Crystal record: HfTiWMoSi4 (Pm)

This crystal was derived from Ti2WMoSi4 (Pmm2; itself made from TiSi by substitution) by making a 2 + 2 superlattice of Ti and Hf (010) planes (on the ordered crystal's own axes).

How was it computed?
The geometry is from PBEsol (VASP, 450 eV cutoff) under symmetry constraints. Values from the machine-learned potential PET-MAD-S 1.6 follow a separate relaxation.

Computing times, on virtual CPUs of a shared server
Method | k-points | Work | Runs | Total CPU time
PBEsol (VASP) | 10×6×2 to 12×8×5 | 4 cells of 8 to 16 atoms, relaxed | 34 | 4.1 h
PET-MAD-S 1.6 | n/a | 4 cells of 8 to 16 atoms, relaxed, some with phonons and elastic constants | 321 | 4 min
This crystal was computed as one of a series. A total includes any relaxation, mostly from another method's geometry, and further runs for band edges, spin states, other properties or references, whose cells and meshes can differ.

The density of states is a broadened average over interpolated bands, and can be 20% or more from the value at the Fermi level itself. The k-mesh alone can make changes of about 3% in the density of states, so its trend here is hardly resolved. A review of the runs doubts the volume per atom, bulk modulus and formation energy from PET-MAD-S 1.6, as this method may have relaxed the cell to another structure than the given one.

Where are the atoms?
The crystal is monoclinic (Pm). Its primitive cell in extended XYZ format, in Å:
16
Lattice="0 -3.1012 0 -4.8196 0 -0.0003 -0.0009 0 -16.139" pbc="T T T"
Si -1.95 0 -10.087
Si -1.79 0 -2.025
Si -1.887 0 -14.212
Si -1.884 0 -5.953
Si -4.138 -1.551 -14.219
Si -4.138 -1.551 -5.949
Si -4.053 -1.551 -10.089
Si -4.227 -1.551 -2.022
Hf -0.135 0 -12.126
Hf -0.135 0 -8.047
Ti -0.109 0 -4.016
Ti -0.113 0 -0.02
Mo -2.529 -1.551 -12.166
Mo -2.516 -1.551 -3.966
W -2.518 -1.551 -0.071
W -2.528 -1.551 -8.006

What does the calculation predict?
Property | Method and value
Formation energy (eV/atom) | PBEsol gives −0.377, PET-MAD-S 1.6 gives −0.280
Volume per atom (Å³) | PBEsol gives 15.08, PET-MAD-S 1.6 gives 15.48
Bulk modulus (GPa) | PET-MAD-S 1.6 gives 165
Density of states within 0.4 eV of E_F (states/eV per atom) | PBEsol gives 0.48

It has no band gap in PBEsol.

What is known of its stability?
At 0 K, PET-MAD-S 1.6 finds no imaginary vibration in a supercell of 64 atoms.